Crystal record: In4Ga4N6SbP (P1)

In4Ga4N6SbP was derived from In2Ga2N3P (Cm; itself made from InN by substitution) by replacing 50% of the P by Sb in an ordered pattern.

How was it computed?
VASP relaxed the cell in PBEsol, with PBE PAW potentials (N, P, Ga_d, In_d, Sb), a 520 eV cutoff, Gaussian smearing of 0.1 eV. A copy was also relaxed with the machine-learned potential SevenNet-l3i5.

Computing times, on virtual CPUs of a shared server
Method | k-points | One run
PBEsol (VASP) | 6×6×5 | 4.4 min on 16 CPUs
SevenNet-l3i5 | n/a | under 1 s on 1 CPU
One run is the wall time to compute the 16-atom cell from scratch, at fixed geometry with those k-points, plus any analysis of its bands, orbitals and charges, which differs between methods.

The density of states is a broadened average over interpolated bands, and can be 20% or more from the value at the Fermi level itself. The formation energy's elemental references include orthorhombic P.

Where are the atoms?
The crystal is triclinic (P1). Its primitive cell in POSCAR format:
In4Ga4N6SbP
1.0
6.6146 -1.7823 0.0652
3.7098 1.7712 5.5567
-2.9032 -3.5698 5.5031
N Sb P Ga In
6 1 1 4 4
Direct
0.7541 0.08 0.6752
0.245 0.5931 0.1609
0.3731 0.0366 0.3279
0.8747 0.5306 0.8304
0.7682 0.1046 0.1615
0.2792 0.6097 0.6704
0.8571 0.5153 0.3414
0.3583 0.0347 0.831
0.1038 0.4045 0.1407
0.6044 0.9005 0.6576
0.5765 0.9646 0.1697
0.1052 0.4522 0.6979
0.6766 0.3322 0.8305
0.1696 0.834 0.3289
0.6267 0.3008 0.3391
0.1475 0.8267 0.8369

What is known of its stability?
At 0 K, SevenNet-l3i5 finds no imaginary vibration in a supercell of 32 atoms. Its PBEsol energy of mixing from In2Ga2N3P and In2Ga2N3Sb in the Cm structure is +21 meV/atom.

What does the calculation predict?
Property | PBEsol | SevenNet-l3i5
Formation energy (eV/atom) | −0.047 | 0.034
Volume per atom (Å³) | 16.27 | 16.93
Bulk modulus (GPa) | n/a | 87
Density of states within 0.4 eV of E_F (states/eV per atom) | 0.08 | n/a

It has no band gap in PBEsol.